Computed properties of Nb2TeSe5 (Pm)

Nb2TeSe5 was modelled from NbS3 (P-1) by replacing S by Te, then replacing 83.3% of the Te by Se in an ordered pattern.

How was it computed?
r2SCAN+D3(BJ): meta-GGA DFT (VASP), gave the structure
HSE06+D3(BJ): hybrid DFT (VASP), at the r2SCAN+D3(BJ) geometry
rev-vdW-DF2: plane-wave DFT (VASP), relaxed for itself

Computing times, on virtual CPUs of a shared Intel Xeon server
Method | k-points | One run
r2SCAN+D3(BJ) (VASP) | 6×10×4 | not given
r2SCAN+D3(BJ) (GPAW) | 6×10×4 | 2.4 min on 8 CPUs
rev-vdW-DF2 (VASP) | 6×10×4 | not given
TM (VASP) | 6×10×4 | not given
HSE06+D3(BJ) (VASP) | 6×10×4 | not given
One run is the wall time to compute the 8-atom cell from scratch, at fixed geometry with those k-points, plus any analysis of its bands, orbitals and charges, which differs between methods. HSE06+D3(BJ) (VASP) takes its exact exchange from every second k-point along each axis.

HSE06+D3(BJ) tends to make a metal's bands too wide and its moments too large, so a GGA is often nearer to measurement. The density of states is a broadened average over interpolated bands, and can be 20% or more from the value at the Fermi level itself.

Where are the atoms?
The crystal is monoclinic, Pm (No. 6), with a = 5.396 Å, b = 3.513 Å, c = 9.477 Å, β = 98.7°. Its sites are Se 1a (0.077, 0, 0.825), 1b (0.919, 1/2, 0.175), 1b (0.265, 1/2, 0.545), 1a (0.738, 0, 0.449), 1b (0.401, 1/2, 0.174); Te 1a (0.596, 0, 0.844); Nb 1a (0.202, 0, 0.332), 1b (0.802, 1/2, 0.657).

What does the calculation predict?
Property | r2SCAN+D3(BJ) | HSE06+D3(BJ) | rev-vdW-DF2
Formation energy (eV/atom) | −0.692 | n/a | −0.608
Volume per atom (Å³) | 22.20 | n/a | 22.32
Density of states within 0.4 eV of E_F (states/eV per atom) | 0.34 | 0.24 | 0.39

It has no band gap in r2SCAN+D3(BJ), and the states at the Fermi level are mainly Nb d and Se p. It has none in HSE06+D3(BJ) either.